Relaxed structures: Nb3CN2

In Nb3CN2, every Nb atom was replaced by Zr, Hf or Ta. Each began in the structure of Nb3CN2, and the atoms and the lattice relaxed within its symmetry.

Nb3CN2 (P-62m), relaxed in TM (VASP):
{"group": "P-62m", "cell": {"a": 5.157, "c": 2.86}, "sites": [["C", "1a", 0, 0, 0], ["N", "2c", "1/3", "2/3", 0], ["Nb", "3g", 0, 0.6666, 0.5]]}

Nb3CN2 (P-62m), relaxed in r2SCAN+D3(BJ)-ATM (our DFT code):
{"group": "P-62m", "cell": {"a": 5.162, "c": 2.854}, "sites": [["C", "1a", 0, 0, 0], ["N", "2c", "1/3", "2/3", 0], ["Nb", "3g", 0, 0.6662, 0.5]]}

Zr3CN2 (P-62m), relaxed in PBEsol (our DFT code):
{"group": "P-62m", "cell": {"a": 5.46, "c": 2.888}, "sites": [["C", "1a", 0, 0, 0], ["N", "2c", "1/3", "2/3", 0], ["Zr", "3g", 0, 0.6648, 0.5]]}

Zr3CN2 (P-62m), relaxed in TM (VASP):
{"group": "P-62m", "cell": {"a": 5.489, "c": 2.908}, "sites": [["C", "1a", 0, 0, 0], ["N", "2c", "1/3", "2/3", 0], ["Zr", "3g", 0, 0.6656, 0.5]]}

Zr3CN2 (P-62m), relaxed in r2SCAN+D3(BJ)-ATM (our DFT code):
{"group": "P-62m", "cell": {"a": 5.495, "c": 2.896}, "sites": [["C", "1a", 0, 0, 0], ["N", "2c", "1/3", "2/3", 0], ["Zr", "3g", 0, 0.6659, 0.5]]}

Hf3CN2 (P-62m), relaxed in PBEsol (our DFT code):
{"group": "P-62m", "cell": {"a": 5.395, "c": 2.874}, "sites": [["C", "1a", 0, 0, 0], ["Hf", "3g", 0, 0.6658, 0.5], ["N", "2c", "1/3", "2/3", 0]]}

Hf3CN2 (P-62m), relaxed in TM (VASP):
{"group": "P-62m", "cell": {"a": 5.398, "c": 2.882}, "sites": [["C", "1a", 0, 0, 0], ["Hf", "3g", 0, 0.6663, 0.5], ["N", "2c", "1/3", "2/3", 0]]}

Hf3CN2 (P-62m), relaxed in r2SCAN+D3(BJ)-ATM (our DFT code):
{"group": "P-62m", "cell": {"a": 5.421, "c": 2.876}, "sites": [["C", "1a", 0, 0, 0], ["Hf", "3g", 0, 0.6666, 0.5], ["N", "2c", "1/3", "2/3", 0]]}

Ta3CN2 (P-62m), relaxed in r2SCAN (our DFT code):
{"group": "P-62m", "cell": {"a": 5.148, "c": 2.869}, "sites": [["C", "1a", 0, 0, 0], ["N", "2c", "1/3", "2/3", 0], ["Ta", "3g", 0, 0.6674, 0.5]]}

Ta3CN2 (P-62m), relaxed in PBEsol (our DFT code):
{"group": "P-62m", "cell": {"a": 5.121, "c": 2.857}, "sites": [["C", "1a", 0, 0, 0], ["N", "2c", "1/3", "2/3", 0], ["Ta", "3g", 0, 0.667, 0.5]]}

Ta3CN2 (P-62m), relaxed in TM (VASP):
{"group": "P-62m", "cell": {"a": 5.139, "c": 2.874}, "sites": [["C", "1a", 0, 0, 0], ["N", "2c", "1/3", "2/3", 0], ["Ta", "3g", 0, 0.6678, 0.5]]}

Ta3CN2 (P-62m), relaxed in r2SCAN+D3(BJ)-ATM (our DFT code):
{"group": "P-62m", "cell": {"a": 5.138, "c": 2.864}, "sites": [["C", "1a", 0, 0, 0], ["N", "2c", "1/3", "2/3", 0], ["Ta", "3g", 0, 0.6673, 0.5]]}

Hf3CN2 (P-62m), held on the lattice of Nb3CN2, relaxed in r2SCAN (our DFT code):
{"group": "P-62m", "cell": {"a": 5.174, "c": 2.86}, "sites": [["C", "1a", 0, 0, 0], ["Hf", "3g", 0, 0.6654, 0.5], ["N", "2c", "1/3", "2/3", 0]]}

Hf3CN2 (P-62m), held on the lattice of Nb3CN2, relaxed in PBEsol (our DFT code):
{"group": "P-62m", "cell": {"a": 5.137, "c": 2.844}, "sites": [["C", "1a", 0, 0, 0], ["Hf", "3g", 0, 0.6649, 0.5], ["N", "2c", "1/3", "2/3", 0]]}

Hf3CN2 (P-62m), held on the lattice of Nb3CN2, relaxed in TM (VASP):
{"group": "P-62m", "cell": {"a": 5.157, "c": 2.86}, "sites": [["C", "1a", 0, 0, 0], ["Hf", "3g", 0, 0.6654, 0.5], ["N", "2c", "1/3", "2/3", 0]]}

Hf3CN2 (P-62m), held on the lattice of Nb3CN2, relaxed in r2SCAN+D3(BJ)-ATM (our DFT code):
{"group": "P-62m", "cell": {"a": 5.162, "c": 2.854}, "sites": [["C", "1a", 0, 0, 0], ["Hf", "3g", 0, 0.6654, 0.5], ["N", "2c", "1/3", "2/3", 0]]}
